Relaxed structures: Li3AlGa2O6

Films of Li3AlGa2O6 with (100) faces were cut to different thicknesses. Each has the bulk's composition, and bare surfaces. Indices refer to the conventional cell of the ordered crystal (C2/m). On the tetragonal axes of the simpler crystal in which Al and Ga aren't told apart, (100) is of the type {112}. The in-plane lattice was held at the bulk's, and all atoms relaxed.

The (100) surface of Li3AlGa2O6 (C2/m), 4.2 Å film, relaxed in PBEsol (VASP):
12
Lattice="5.6077 0 0 0 4.131 0 0 0 15.8078" pbc="T T F"
Li 1.643 0 6.45
O 4.536 2.066 6.473
Ga 4.39 0 6.641
O 1.525 2.066 6.619
O 0.257 0 7.904
O 3.061 0 7.904
Al 0.257 2.066 7.904
Li 3.061 2.066 7.904
Ga 1.732 0 9.167
O 4.597 2.066 9.189
O 1.586 2.066 9.334
Li 4.478 0 9.357

The (100) surface of Li3AlGa2O6 (C2/m), 8.4 Å film, relaxed in PBEsol (VASP):
24
Lattice="5.6077 0 0 0 4.131 0 0 0 19.9954" pbc="T T F"
Li 1.586 0 6.443
O 1.498 2.066 6.523
O 4.466 2.066 6.526
Ga 4.304 0 6.727
Li 2.931 2.066 7.71
O 0.232 0 7.85
Al 0.27 2.066 7.783
O 2.941 0 7.905
O 4.671 2.066 9.244
O 1.786 2.066 9.302
Ga 1.744 0 9.405
Li 4.645 0 9.359
Li 0.46 2.066 10.636
Ga 3.361 2.066 10.591
O 3.319 0 10.693
O 0.434 0 10.752
O 2.164 2.066 12.09
O 4.874 2.066 12.145
Al 4.835 0 12.212
Li 2.174 0 12.285
Ga 0.801 2.066 13.268
O 0.639 0 13.47
O 3.607 0 13.473
Li 3.519 2.066 13.552

The (100) surface of Li3AlGa2O6 (C2/m), 12.6 Å film, relaxed in PBEsol (VASP):
36
Lattice="5.6077 0 0 0 4.131 0 0 0 24.183" pbc="T T F"
Li 1.61 0 6.448
O 1.511 2.066 6.544
O 4.496 2.066 6.517
Ga 4.339 0 6.708
Li 2.972 2.066 7.734
Al 0.279 2.066 7.816
O 0.255 0 7.859
O 2.981 0 7.903
O 4.656 2.066 9.248
Li 4.645 0 9.342
O 1.792 2.066 9.291
Ga 1.759 0 9.351
O 0.488 0 10.73
O 3.38 0 10.733
Li 0.527 2.066 10.706
Ga 3.35 2.066 10.653
Li 2.044 0 12.092
Al 4.848 0 12.092
O 2.044 2.066 12.092
O 4.848 2.066 12.092
O 0.708 0 13.45
O 3.6 0 13.453
Ga 0.738 2.066 13.53
Li 3.562 2.066 13.478
Ga 2.33 0 14.832
Li 5.052 0 14.841
O 2.297 2.066 14.892
O 5.04 2.066 14.935
O 1.108 0 16.28
O 3.834 0 16.324
Li 1.117 2.066 16.449
Al 3.809 2.066 16.367
Ga 5.358 0 17.475
O 2.578 2.066 17.639
Li 2.479 0 17.735
O 5.201 2.066 17.666
